Crystal record: Ag2Zn3Tl3 (R32)

Ag2Zn3Tl3 was built from Ag2Zn3Al3 (R32) by replacing Al by Tl.

Method
Our DFT code relaxed the cell in r2SCAN, with our DFT code's soft PAW datasets, plane waves to 500 eV, Gaussian smearing of 0.1 eV. A copy was also relaxed with the hybrid HSE06 (our DFT code), PBEsol (our DFT code) and the machine-learned potential PET-OMat-S.

Computing times, on virtual CPUs of a shared AMD EPYC server
Method | k-points | One run
r2SCAN (our DFT code) | 7×7×7 | 90 s on 1 CPU
PBEsol (our DFT code) | 7×7×7 | 48 s on 1 CPU
r2SCAN+SOC (our DFT code) | 7×7×7 | 1.8 min on 2 CPUs
OFR2 (VASP) | 7×7×7 | not given
HSEsol (our DFT code) | 6×6×6 | 2.9 min on 6 CPUs
HSE06 (our DFT code) | 6×6×6 | 1.8 min on 6 CPUs
PET-OMat-S | n/a | under 1 s on 1 CPU
One run is the wall time to compute the 8-atom cell from scratch, at fixed geometry with those k-points, plus any analysis of its bands, orbitals and charges, which differs between methods.

A machine-learned potential finds that this structure, once disturbed, distorts and gains at least 72 meV per atom. r2SCAN: This metal's shear constants change too much with the k-mesh or smearing to give. HSE06 tends to make a metal's bands too wide and its moments too large, so a GGA is often nearer to measurement. The density of states is a broadened average over interpolated bands, and can be 20% or more from the value at the Fermi level itself.

Structure
data_Ag2Zn3Tl3
_symmetry_space_group_name_H-M 'R32'
_symmetry_Int_Tables_number 155
_cell_length_a 7.832
_cell_length_b 7.832
_cell_length_c 9.417
_cell_angle_alpha 90
_cell_angle_beta 90
_cell_angle_gamma 120
loop_
_atom_site_label
_atom_site_fract_x
_atom_site_fract_y
_atom_site_fract_z
Tl1 0 0.7562 0.5
Zn1 0 0.2072 0
Ag1 0 0 0.2401

Properties
Formation energy (eV/atom): r2SCAN gives 0.210, HSE06 gives 0.157, PBEsol gives 0.182, PET-OMat-S gives 0.152
Volume per atom (Å³): r2SCAN gives 20.84, HSE06 gives 20.92, PBEsol gives 19.96, PET-OMat-S gives 22.14
Density of states at E_F (states/eV per atom): r2SCAN gives 0.35, HSE06 gives 0.23, PBEsol gives 0.35
Highest phonon at Γ (cm⁻¹): PBEsol gives 184, PET-OMat-S gives 158

It has no band gap in r2SCAN. It has none in HSEsol or HSE06 either.

Stability
At 0 K, r2SCAN finds it unstable against strain. In r2SCAN it is unstable against its elements.